Relaxed structures: MoAl12

One point defect at a time was put into MoAl12: Al-on-Mo antisite; Al interstitial. The perfect cell has 52 atoms. Its lattice was held, and the atoms relaxed.

A neutral Al-on-Mo antisite in MoAl12 (Im-3), 52-atom cell, relaxed in r2SCAN:
{"group": "Fm-3", "cell": {"a": 15.072}, "sites": [["Al", "4a", 0, 0, 0], ["Al", "48h", 0, 0.0935, 0.348], ["Al", "48h", 0, 0.0947, 0.159], ["Al", "96i", 0.0955, 0.2489, 0.3436], ["Mo", "4b", 0, 0, 0.5], ["Mo", "8c", 0.25, 0.25, 0.25]]}

A neutral Al-on-Mo antisite in MoAl12 (Im-3), 52-atom cell, relaxed in PBEsol:
{"group": "Fm-3", "cell": {"a": 15.067}, "sites": [["Al", "4a", 0, 0, 0], ["Al", "48h", 0, 0.0928, 0.3475], ["Al", "48h", 0, 0.094, 0.16], ["Al", "96i", 0.095, 0.2489, 0.343], ["Mo", "4b", 0, 0, 0.5], ["Mo", "8c", 0.25, 0.25, 0.25]]}

A neutral Al interstitial in MoAl12 (Im-3), 52-atom cell, relaxed in r2SCAN:
{"group": "Fmmm", "cell": {"a": 15.072, "b": 15.072, "c": 15.072}, "sites": [["Al", "4b", 0, 0, 0.5], ["Al", "16m", 0, 0.1548, 0.3512], ["Al", "16m", 0, 0.1557, 0.1558], ["Al", "16n", 0.0944, 0, 0.1594], ["Al", "16n", 0.1, 0, 0.3486], ["Al", "16o", 0.0924, 0.0933, 0], ["Al", "16o", 0.1122, 0.1191, 0.5], ["Al", "32p", 0.153, 0.2439, 0.0977], ["Al", "32p", 0.1552, 0.1527, 0.2527], ["Al", "32p", 0.2458, 0.0936, 0.0984], ["Mo", "8d", 0.25, 0, 0.25], ["Mo", "8h", 0, 0.2453, 0]]}

A neutral Al interstitial in MoAl12 (Im-3), 52-atom cell, relaxed in PBEsol:
{"group": "Fmmm", "cell": {"a": 15.067, "b": 15.067, "c": 15.067}, "sites": [["Al", "4b", 0, 0, 0.5], ["Al", "16m", 0, 0.1557, 0.3502], ["Al", "16m", 0, 0.1567, 0.1567], ["Al", "16n", 0.0937, 0, 0.1601], ["Al", "16n", 0.0992, 0, 0.3476], ["Al", "16o", 0.0918, 0.0928, 0], ["Al", "16o", 0.112, 0.119, 0.5], ["Al", "32p", 0.1539, 0.2437, 0.0968], ["Al", "32p", 0.156, 0.1535, 0.2528], ["Al", "32p", 0.2457, 0.0927, 0.0978], ["Mo", "8d", 0.25, 0, 0.25], ["Mo", "8h", 0, 0.2451, 0]]}
